Relaxed structures: CsFeGaF6

Films of CsFeGaF6 with (11-20) faces were cut to different thicknesses. Each has the bulk's composition, and bare surfaces. The in-plane lattice was held at the bulk's, and all atoms relaxed.

CsFeGaF6 (P312), spin-polarized, relaxed in PBEsol:
{"group": "P312", "cell": {"a": 5.395, "c": 6.373}, "sites": [["Cs", "1a", 0, 0, 0], ["F", "6l", 0.3968, 0.0215, 0.6687], ["Fe", "1d", "1/3", "2/3", 0.5], ["Ga", "1f", "2/3", "1/3", 0.5]]}

The (11-20) surface of CsFeGaF6 (P312), 5.4 Å film, spin-polarized, relaxed in HSE06:
18
Lattice="6.4717 0 0 0 9.4027 0 0 0 17.9543" pbc="T T F"
F 5.073 2.633 6.624
Cs 0.441 4.794 6.748
F 4.856 6.858 6.921
F 2.922 9.281 7.48
Fe 4.118 1.545 7.754
F 2.382 2.775 8.083
Ga 3.955 7.868 8.068
F 2.444 6.723 8.182
F 5.238 9.239 8.29
F 1.234 4.537 9.664
F 4.028 2.022 9.772
Ga 2.517 3.166 9.886
F 4.09 7.476 9.871
Fe 2.354 6.246 10.201
F 3.55 4.58 10.474
F 1.616 2.157 11.033
Cs 6.031 0.092 11.206
F 1.399 7.334 11.331

The (11-20) surface of CsFeGaF6 (P312), 5.4 Å film, spin-polarized, relaxed in PBEsol:
18
Lattice="6.3728 0 0 0 9.3438 0 0 0 17.9543" pbc="T T F"
F 4.984 2.617 6.648
Cs 0.432 4.759 6.828
F 4.78 6.793 6.892
F 2.855 9.248 7.477
Fe 4.053 1.537 7.77
Ga 3.894 7.819 8.049
F 2.331 2.749 8.093
F 2.368 6.679 8.184
F 5.188 9.191 8.265
F 1.185 4.519 9.69
F 4.005 2.007 9.77
Ga 2.479 3.147 9.906
F 4.042 7.42 9.861
Fe 2.32 6.209 10.184
F 3.518 4.576 10.477
Cs 5.941 0.087 11.126
F 1.592 2.122 11.062
F 1.389 7.288 11.306

The (11-20) surface of CsFeGaF6 (P312), 5.4 Å film, spin-polarized, relaxed in r2SCAN:
18
Lattice="6.4491 0 0 0 9.3288 0 0 0 17.9543" pbc="T T F"
F 5.054 2.615 6.629
Cs 0.459 4.776 6.782
F 4.814 6.789 6.917
F 2.889 9.22 7.525
Fe 4.107 1.533 7.751
F 2.375 2.758 8.072
Ga 3.935 7.802 8.078
F 2.424 6.658 8.193
F 5.234 9.158 8.268
F 1.215 4.494 9.687
F 4.025 1.993 9.761
Ga 2.514 3.138 9.876
F 4.074 7.422 9.882
Fe 2.342 6.197 10.204
F 3.56 4.556 10.429
F 1.635 2.125 11.037
Cs 5.991 0.111 11.173
F 1.395 7.28 11.325

The (11-20) surface of CsFeGaF6 (P312), 8.1 Å film, spin-polarized, relaxed in HSE06:
27
Lattice="6.4717 0 0 0 9.4027 0 0 0 20.6518" pbc="T T F"
F 3.922 6.784 6.444
F 4.499 2.814 6.498
Cs 6.346 4.822 7.324
F 4.804 9.226 7.423
Fe 3.683 1.607 7.612
Ga 3.533 7.896 7.758
F 2.389 9.367 7.789
F 2.204 6.821 8.577
F 2.339 2.908 8.662
F 4.498 7.414 9.292
F 4.391 1.781 9.542
F 4.338 4.514 9.746
Ga 3.236 3.058 10.326
Fe 3.236 6.136 10.326
Cs 0 9.341 10.326
F 2.133 4.514 10.905
F 2.08 1.781 11.11
F 1.973 7.414 11.36
F 4.133 2.908 11.989
F 4.268 6.821 12.074
Ga 2.938 7.896 12.894
F 4.083 9.367 12.863
Fe 2.788 1.607 13.04
F 1.667 9.226 13.229
Cs 0.126 4.822 13.327
F 1.972 2.814 14.154
F 2.549 6.784 14.207

The (11-20) surface of CsFeGaF6 (P312), 8.1 Å film, spin-polarized, relaxed in PBEsol:
27
Lattice="6.3728 0 0 0 9.3438 0 0 0 20.6518" pbc="T T F"
F 4.423 2.798 6.531
F 3.934 6.707 6.47
Cs 6.258 4.783 7.432
F 4.787 9.187 7.449
Fe 3.645 1.594 7.636
Ga 3.515 7.843 7.765
F 2.362 9.323 7.789
F 2.167 6.783 8.592
F 2.295 2.888 8.653
F 4.482 7.342 9.305
F 4.357 1.776 9.54
F 4.303 4.508 9.757
Ga 3.186 3.052 10.326
Fe 3.186 6.113 10.326
Cs 0 9.276 10.326
F 2.07 4.508 10.895
F 2.016 1.776 11.112
F 1.891 7.342 11.347
F 4.078 2.888 11.999
F 4.206 6.783 12.06
Ga 2.858 7.843 12.887
F 4.011 9.323 12.862
Fe 2.727 1.594 13.015
Cs 0.115 4.783 13.22
F 1.586 9.187 13.203
F 1.949 2.798 14.121
F 2.439 6.707 14.182

The (11-20) surface of CsFeGaF6 (P312), 8.1 Å film, spin-polarized, relaxed in r2SCAN:
27
Lattice="6.4491 0 0 0 9.3288 0 0 0 20.6518" pbc="T T F"
F 4.474 2.818 6.539
F 3.899 6.697 6.484
Cs 6.351 4.804 7.433
F 4.789 9.152 7.423
Fe 3.661 1.6 7.62
Ga 3.52 7.832 7.781
F 2.377 9.305 7.838
F 2.179 6.775 8.61
F 2.316 2.895 8.67
F 4.501 7.337 9.298
F 4.373 1.752 9.541
F 4.333 4.477 9.745
Ga 3.225 3.028 10.326
Fe 3.225 6.083 10.326
Cs 0 9.261 10.326
F 2.116 4.477 10.906
F 2.076 1.752 11.11
F 1.948 7.337 11.354
F 4.133 2.895 11.982
F 4.27 6.775 12.042
F 4.072 9.305 12.813
Ga 2.929 7.832 12.871
Fe 2.789 1.6 13.032
Cs 0.099 4.804 13.219
F 1.66 9.152 13.229
F 1.975 2.818 14.113
F 2.55 6.697 14.167

The (11-20) surface of CsFeGaF6 (P312), 10.8 Å film, spin-polarized, relaxed in HSE06:
36
Lattice="6.4717 0 0 0 9.4027 0 0 0 23.3492" pbc="T T F"
F 3.803 6.81 6.435
F 4.363 2.85 6.512
Cs 6.205 4.865 7.34
F 4.739 9.248 7.455
Fe 3.591 1.62 7.63
Ga 3.478 7.904 7.78
F 2.319 9.371 7.758
F 2.127 6.894 8.645
F 2.153 2.812 8.706
F 4.51 7.35 9.236
F 4.3 1.815 9.555
F 4.157 4.526 9.64
Cs 0.131 9.34 10.071
Ga 3.104 3.082 10.316
Fe 3.18 6.181 10.371
F 2.022 4.541 10.896
F 2.103 1.784 11.253
F 2.347 7.738 11.403
F 4.125 3.036 11.946
F 4.369 6.485 12.096
F 4.45 9.242 12.453
Fe 3.292 1.479 12.978
Ga 3.368 7.783 13.033
Cs 6.34 4.639 13.278
F 2.315 9.228 13.709
F 2.172 6.516 13.795
F 1.962 2.649 14.113
F 4.319 7.513 14.643
F 4.345 2.192 14.704
Ga 2.994 3.202 15.569
F 4.152 4.67 15.591
Fe 2.881 6.321 15.719
F 1.732 4.547 15.894
Cs 0.267 0.163 16.01
F 2.108 7.551 16.837
F 2.668 2.109 16.914

The (11-20) surface of CsFeGaF6 (P312), 10.8 Å film, spin-polarized, relaxed in PBEsol:
36
Lattice="6.3728 0 0 0 9.3438 0 0 0 23.3492" pbc="T T F"
F 3.755 6.726 6.467
F 4.229 2.836 6.568
Cs 6.071 4.828 7.44
F 4.671 9.206 7.484
Fe 3.504 1.603 7.676
Ga 3.41 7.847 7.796
F 2.24 9.321 7.757
F 2.053 2.764 8.739
F 2.044 6.858 8.679
F 4.45 7.282 9.257
F 4.223 1.791 9.574
F 4.07 4.504 9.623
Cs 0.132 9.289 10.041
Ga 3.024 3.068 10.339
Fe 3.106 6.15 10.377
F 1.948 4.548 10.916
F 2.031 1.776 11.306
F 2.299 7.715 11.391
F 4.074 3.043 11.958
F 4.342 6.448 12.043
F 4.425 9.22 12.433
Fe 3.267 1.478 12.972
Ga 3.349 7.74 13.01
Cs 6.241 4.617 13.308
F 2.303 9.176 13.726
F 2.15 6.463 13.775
F 1.923 2.61 14.092
F 4.32 7.435 14.611
F 4.329 2.186 14.67
Ga 2.963 3.175 15.554
F 4.132 4.65 15.593
Fe 2.869 6.275 15.673
Cs 0.302 0.156 15.909
F 1.702 4.534 15.865
F 2.144 7.508 16.781
F 2.618 2.054 16.882

The (11-20) surface of CsFeGaF6 (P312), 10.8 Å film, spin-polarized, relaxed in r2SCAN:
36
Lattice="6.4491 0 0 0 9.3288 0 0 0 23.3492" pbc="T T F"
F 3.768 6.722 6.484
F 4.372 2.856 6.632
Cs 6.24 4.857 7.505
F 4.723 9.171 7.482
Fe 3.567 1.609 7.682
Ga 3.457 7.835 7.814
F 2.301 9.306 7.795
F 2.094 2.773 8.742
F 2.088 6.852 8.686
F 4.5 7.265 9.256
F 4.228 1.757 9.623
F 4.107 4.472 9.64
Cs 0.134 9.264 10.046
Ga 3.046 3.054 10.346
Fe 3.153 6.128 10.383
F 1.967 4.528 10.901
F 2.041 1.78 11.303
F 2.377 7.723 11.381
F 4.072 3.059 11.968
F 4.408 6.444 12.046
F 4.482 9.193 12.448
Fe 3.296 1.463 12.966
Ga 3.403 7.719 13.004
Cs 6.315 4.6 13.303
F 2.221 6.421 13.726
F 2.342 9.136 13.709
F 1.949 2.6 14.093
F 4.355 7.438 14.608
F 4.361 2.188 14.663
Ga 2.992 3.171 15.535
F 4.148 4.642 15.554
Fe 2.882 6.273 15.667
Cs 0.209 0.192 15.844
F 1.726 4.507 15.867
F 2.077 7.52 16.717
F 2.681 2.058 16.865
